Relaxed structures: Ga4As3Sb

In Ga4As3Sb, every Ga atom was replaced by Al or In. Each began in the structure of Ga4As3Sb, and the atoms and the lattice relaxed within its symmetry.

Ga4As3Sb (R3m), relaxed in MS-B86bl (VASP):
{"group": "R3m", "cell": {"a": 4.116, "c": 40.407}, "sites": [["As", "3a", 0, 0, 0.1853], ["As", "3a", 0, 0, 0.4377], ["As", "3a", 0, 0, 0.6899], ["Ga", "3a", 0, 0, 0.0032], ["Ga", "3a", 0, 0, 0.246], ["Ga", "3a", 0, 0, 0.499], ["Ga", "3a", 0, 0, 0.7513], ["Sb", "3a", 0, 0, 0.9376]]}

Ga4As3Sb (R3m), relaxed in HSE06 (our DFT code):
{"group": "R3m", "cell": {"a": 4.1, "c": 40.205}, "sites": [["As", "3a", 0, 0, 0.1851], ["As", "3a", 0, 0, 0.4375], ["As", "3a", 0, 0, 0.6899], ["Ga", "3a", 0, 0, 0.0035], ["Ga", "3a", 0, 0, 0.2462], ["Ga", "3a", 0, 0, 0.4989], ["Ga", "3a", 0, 0, 0.7512], ["Sb", "3a", 0, 0, 0.9377]]}

Ga4As3Sb (R3m), relaxed in LDA (CP2K):
{"group": "R3m", "cell": {"a": 4.057, "c": 39.737}, "sites": [["As", "3a", 0, 0, 0.3101], ["As", "3a", 0, 0, 0.5625], ["As", "3a", 0, 0, 0.8149], ["Ga", "3a", 0, 0, 0.2488], ["Ga", "3a", 0, 0, 0.5011], ["Ga", "3a", 0, 0, 0.7538], ["Ga", "3a", 0, 0, 0.9964], ["Sb", "3a", 0, 0, 0.0623]]}

Al4As3Sb (R3m), relaxed in MS-B86bl (VASP):
{"group": "R3m", "cell": {"a": 4.131, "c": 40.573}, "sites": [["Al", "3a", 0, 0, 0.0041], ["Al", "3a", 0, 0, 0.2457], ["Al", "3a", 0, 0, 0.4986], ["Al", "3a", 0, 0, 0.7513], ["As", "3a", 0, 0, 0.1846], ["As", "3a", 0, 0, 0.4375], ["As", "3a", 0, 0, 0.6901], ["Sb", "3a", 0, 0, 0.9381]]}

Al4As3Sb (R3m), relaxed in LDA (CP2K):
{"group": "R3m", "cell": {"a": 4.065, "c": 39.871}, "sites": [["Al", "3a", 0, 0, 0.2487], ["Al", "3a", 0, 0, 0.5013], ["Al", "3a", 0, 0, 0.7541], ["Al", "3a", 0, 0, 0.9961], ["As", "3a", 0, 0, 0.31], ["As", "3a", 0, 0, 0.5626], ["As", "3a", 0, 0, 0.8153], ["Sb", "3a", 0, 0, 0.062]]}

In4As3Sb (R3m), relaxed in MS-B86bl (VASP):
{"group": "R3m", "cell": {"a": 4.426, "c": 43.412}, "sites": [["As", "3a", 0, 0, 0.3103], ["As", "3a", 0, 0, 0.5626], ["As", "3a", 0, 0, 0.8149], ["In", "3a", 0, 0, 0.2488], ["In", "3a", 0, 0, 0.5011], ["In", "3a", 0, 0, 0.7537], ["In", "3a", 0, 0, 0.9965], ["Sb", "3a", 0, 0, 0.062]]}

In4As3Sb (R3m), relaxed in HSE06 (our DFT code):
{"group": "R3m", "cell": {"a": 4.397, "c": 43.158}, "sites": [["As", "3a", 0, 0, 0.3102], ["As", "3a", 0, 0, 0.5626], ["As", "3a", 0, 0, 0.815], ["In", "3a", 0, 0, 0.2488], ["In", "3a", 0, 0, 0.5011], ["In", "3a", 0, 0, 0.7538], ["In", "3a", 0, 0, 0.9965], ["Sb", "3a", 0, 0, 0.062]]}

Al4As3Sb (R3m), held on the lattice of Ga4As3Sb, relaxed in r2SCAN (our DFT code):
{"group": "R3m", "cell": {"a": 4.093, "c": 40.114}, "sites": [["Al", "3a", 0, 0, 0.2486], ["Al", "3a", 0, 0, 0.5014], ["Al", "3a", 0, 0, 0.7543], ["Al", "3a", 0, 0, 0.9959], ["As", "3a", 0, 0, 0.3099], ["As", "3a", 0, 0, 0.5626], ["As", "3a", 0, 0, 0.8154], ["Sb", "3a", 0, 0, 0.0619]]}

Al4As3Sb (R3m), held on the lattice of Ga4As3Sb, relaxed in PBEsol (our DFT code):
{"group": "R3m", "cell": {"a": 4.085, "c": 40.04}, "sites": [["Al", "3a", 0, 0, 0.2486], ["Al", "3a", 0, 0, 0.5014], ["Al", "3a", 0, 0, 0.7543], ["Al", "3a", 0, 0, 0.9959], ["As", "3a", 0, 0, 0.3099], ["As", "3a", 0, 0, 0.5626], ["As", "3a", 0, 0, 0.8155], ["Sb", "3a", 0, 0, 0.0618]]}

Al4As3Sb (R3m), held on the lattice of Ga4As3Sb, relaxed in MS-B86bl (VASP):
{"group": "R3m", "cell": {"a": 4.116, "c": 40.425}, "sites": [["Al", "3a", 0, 0, 0.0041], ["Al", "3a", 0, 0, 0.2456], ["Al", "3a", 0, 0, 0.4986], ["Al", "3a", 0, 0, 0.7513], ["As", "3a", 0, 0, 0.1846], ["As", "3a", 0, 0, 0.4374], ["As", "3a", 0, 0, 0.6901], ["Sb", "3a", 0, 0, 0.9381]]}

Al4As3Sb (R3m), held on the lattice of Ga4As3Sb, relaxed in HSE06 (our DFT code):
{"group": "R3m", "cell": {"a": 4.1, "c": 40.202}, "sites": [["Al", "3a", 0, 0, 0.2487], ["Al", "3a", 0, 0, 0.5014], ["Al", "3a", 0, 0, 0.7542], ["Al", "3a", 0, 0, 0.996], ["As", "3a", 0, 0, 0.3099], ["As", "3a", 0, 0, 0.5626], ["As", "3a", 0, 0, 0.8154], ["Sb", "3a", 0, 0, 0.0619]]}
